Relaxed structures: Mo2C

In Mo2C, every Mo atom was replaced by Ta or W. Each began in the structure of Mo2C, and the atoms and the lattice relaxed within its symmetry.

Ta2C (Pbcn), relaxed in PBEsol (GPAW):
{"group": "Pbcn", "cell": {"a": 4.903, "b": 6.204, "c": 5.368}, "sites": [["C", "4c", 0, 0.3789, 0.75], ["Ta", "8d", 0.2443, 0.1215, 0.5782]]}

Ta2C (Pbcn), held on the lattice of Mo2C, relaxed in PBEsol (GPAW):
{"group": "Pbcn", "cell": {"a": 4.705, "b": 6.005, "c": 5.172}, "sites": [["C", "4c", 0, 0.3812, 0.75], ["Ta", "8d", 0.2406, 0.1224, 0.5778]]}
